Relaxed structures: RbCdSbCl6

Biaxial strain was applied to RbCdSbCl6 in the (0001) plane. Positive strain is tensile. Indices refer to the conventional cell of the ordered crystal (P312). The atoms and the rest of the lattice relaxed, so that the only stress is the imposed one.

RbCdSbCl6 (P312), relaxed in PBEsol (VASP):
{"group": "P312", "cell": {"a": 6.854, "c": 7.142}, "sites": [["Cd", "1d", "1/3", "2/3", 0.5], ["Cl", "6l", 0.0034, 0.3743, 0.2878], ["Rb", "1a", 0, 0, 0], ["Sb", "1f", "2/3", "1/3", 0.5]]}

RbCdSbCl6 (P312), -1.2% biaxial strain in the (0001) plane, relaxed in HSE06 (VASP):
{"group": "P312", "cell": {"a": 6.851, "c": 7.394}, "sites": [["Cd", "1d", "1/3", "2/3", 0.5], ["Cl", "6l", 0.0012, 0.3703, 0.294], ["Rb", "1a", 0, 0, 0], ["Sb", "1f", "2/3", "1/3", 0.5]]}

RbCdSbCl6 (P312), -1.2% biaxial strain in the (0001) plane, relaxed in PBEsol (VASP):
{"group": "P312", "cell": {"a": 6.772, "c": 7.289}, "sites": [["Cd", "1d", "1/3", "2/3", 0.5], ["Cl", "6l", 0.0036, 0.37, 0.2907], ["Rb", "1a", 0, 0, 0], ["Sb", "1f", "2/3", "1/3", 0.5]]}

RbCdSbCl6 (P312), -1.2% biaxial strain in the (0001) plane, relaxed in r2SCAN (VASP):
{"group": "P312", "cell": {"a": 6.816, "c": 7.328}, "sites": [["Cd", "1d", "1/3", "2/3", 0.5], ["Cl", "6l", 0.0026, 0.3688, 0.2911], ["Rb", "1a", 0, 0, 0], ["Sb", "1f", "2/3", "1/3", 0.5]]}

RbCdSbCl6 (P312), +1.2% biaxial strain in the (0001) plane, relaxed in HSE06 (VASP):
{"group": "P312", "cell": {"a": 7.018, "c": 7.133}, "sites": [["Cd", "1d", "1/3", "2/3", 0.5], ["Cl", "6l", 0.0006, 0.3769, 0.29], ["Rb", "1a", 0, 0, 0], ["Sb", "1f", "2/3", "1/3", 0.5]]}

RbCdSbCl6 (P312), +1.2% biaxial strain in the (0001) plane, relaxed in PBEsol (VASP):
{"group": "P312", "cell": {"a": 6.937, "c": 7.003}, "sites": [["Cd", "1d", "1/3", "2/3", 0.5], ["Cl", "6l", 0.0032, 0.378, 0.2853], ["Rb", "1a", 0, 0, 0], ["Sb", "1f", "2/3", "1/3", 0.5]]}

RbCdSbCl6 (P312), +1.2% biaxial strain in the (0001) plane, relaxed in r2SCAN (VASP):
{"group": "P312", "cell": {"a": 6.981, "c": 7.023}, "sites": [["Cd", "1d", "1/3", "2/3", 0.5], ["Cl", "6l", 0.0021, 0.377, 0.285], ["Rb", "1a", 0, 0, 0], ["Sb", "1f", "2/3", "1/3", 0.5]]}

RbCdSbCl6 (P312), +2.4% biaxial strain in the (0001) plane, relaxed in HSE06 (VASP):
{"group": "P312", "cell": {"a": 7.101, "c": 7.011}, "sites": [["Cd", "1d", "1/3", "2/3", 0.5], ["Cl", "6l", 0.0002, 0.3793, 0.2884], ["Rb", "1a", 0, 0, 0], ["Sb", "1f", "2/3", "1/3", 0.5]]}

RbCdSbCl6 (P312), +2.4% biaxial strain in the (0001) plane, relaxed in PBEsol (VASP):
{"group": "P312", "cell": {"a": 7.019, "c": 6.861}, "sites": [["Cd", "1d", "1/3", "2/3", 0.5], ["Cl", "6l", 0.0029, 0.381, 0.2828], ["Rb", "1a", 0, 0, 0], ["Sb", "1f", "2/3", "1/3", 0.5]]}

RbCdSbCl6 (P312), +2.4% biaxial strain in the (0001) plane, relaxed in r2SCAN (VASP):
{"group": "P312", "cell": {"a": 7.064, "c": 6.882}, "sites": [["Cd", "1d", "1/3", "2/3", 0.5], ["Cl", "6l", 0.0018, 0.3799, 0.2824], ["Rb", "1a", 0, 0, 0], ["Sb", "1f", "2/3", "1/3", 0.5]]}

RbCdSbCl6 (P312), +2.4% biaxial strain in the (0001) plane, other dimensions held, relaxed in HSE06 (VASP):
{"group": "P312", "cell": {"a": 7.101, "c": 7.263}, "sites": [["Cd", "1d", "1/3", "2/3", 0.5], ["Cl", "6l", 0.0001, 0.3777, 0.2955], ["Rb", "1a", 0, 0, 0], ["Sb", "1f", "2/3", "1/3", 0.5]]}

RbCdSbCl6 (P312), +2.4% biaxial strain in the (0001) plane, other dimensions held, relaxed in PBEsol (VASP):
{"group": "P312", "cell": {"a": 7.019, "c": 7.142}, "sites": [["Cd", "1d", "1/3", "2/3", 0.5], ["Cl", "6l", 0.0027, 0.378, 0.2917], ["Rb", "1a", 0, 0, 0], ["Sb", "1f", "2/3", "1/3", 0.5]]}

RbCdSbCl6 (P312), +2.4% biaxial strain in the (0001) plane, other dimensions held, relaxed in r2SCAN (VASP):
{"group": "P312", "cell": {"a": 7.064, "c": 7.174}, "sites": [["Cd", "1d", "1/3", "2/3", 0.5], ["Cl", "6l", 0.0017, 0.3767, 0.2917], ["Rb", "1a", 0, 0, 0], ["Sb", "1f", "2/3", "1/3", 0.5]]}
